Crystal record: Tb3NiGe2 (Pnma)

The starting structure is Materials Project mp-1191273.

VASP relaxed the atoms and the lattice in PBE, with PBE PAW potentials (Ni_pv, Ge_d, Tb_3), a 520 eV cutoff, Gaussian smearing of 0.1 eV and 2×6×3 k-points along the computed cell's own vectors. The spins are collinear and spin–orbit coupling is left out, so no moment has an orbital part. An atom's moment is the part within a sphere round it, so the atoms' moments needn't add up to the cell's. In a test, a search of spin orders like the one below ended with antiparallel spins for three in four known antiferromagnets, and with parallel ones for seven in eight ferromagnets.

Computing times, on virtual CPUs of a shared server
Method | k-points | Work | Runs | Total CPU time
PBE (VASP) | 2×6×3 | 1 cell of 24 atoms, relaxed | 6 | 10 h
A total includes any relaxation, mostly from another method's geometry, and further runs for band edges, spin states, other properties or references, whose cells and meshes can differ.

The 4f electrons of Tb are frozen in the core, as in Tb³⁺, so no computed moment includes theirs. By Hund's rules the free ion has 9 μB, from spin and orbit together, and a crystal's field can lower that. The PBE formation energy is against the pure elements, each relaxed by the same method, and has no fitted corrections. In a test on known compounds, such values lay typically 0.05 eV per atom from measured enthalpies, and over 0.18 in one case of ten. It doesn't show whether the crystal is stable against other compounds.

The crystal is orthorhombic (Pnma). Its 24-atom cell in POSCAR format:
Tb3NiGe2
1.0
11.4406 0 0
0 4.1772 0
0 0 11.3564
Ni Ge Tb
4 8 12
Direct
0.6294 0.25 0.3683
0.1294 0.25 0.1317
0.3706 0.75 0.6317
0.8706 0.75 0.8683
0.9811 0.25 0.8126
0.4811 0.25 0.6874
0.0189 0.75 0.1874
0.5189 0.75 0.3126
0.807 0.25 0.4973
0.307 0.25 0.0027
0.193 0.75 0.5027
0.693 0.75 0.9973
0.8815 0.25 0.0579
0.3815 0.25 0.4421
0.1185 0.75 0.9421
0.6185 0.75 0.5579
0.5572 0.25 0.1276
0.0572 0.25 0.3724
0.4428 0.75 0.8724
0.9428 0.75 0.6276
0.7188 0.25 0.8036
0.2188 0.25 0.6964
0.2812 0.75 0.1964
0.7812 0.75 0.3036

Spin moments in μB, without the 4f electrons of Tb, in the same order of atoms:
PBE: 0.02 −0.02 −0.02 0.02 0.00 0.00 0.00 0.00 0.00 0.00 0.00 0.00 0.06 −0.06 −0.06 0.06 0.04 −0.04 −0.04 0.04 0.09 −0.09 −0.09 0.09

Net spin moment of the 24-atom cell, without the 4f electrons of Tb: PBE gives 0.00 μB
Formation energy: PBE gives −0.789 eV/atom
Volume: PBE gives 22.61 Å³ per atom

In PBE the state given has no atom with a moment of 0.1 μB or more, and no gap or one of under 0.1 eV. Its spins started with sizes of 1.5 μB on Ni. The crystal was first relaxed from a start with parallel spins, and two other patterns of signs were then tried at that geometry. The lower lay 2 meV per atom of Ni below the first state, so it was relaxed in its turn and is the one given. The first had no atom with a moment of 0.1 μB or more, with a net moment of 1.09 μB for this cell. So small a difference leaves the true order open. The relaxation kept the symmetry of the atoms and their starting spins. Any distortions of under 0.02 Å were then averaged out.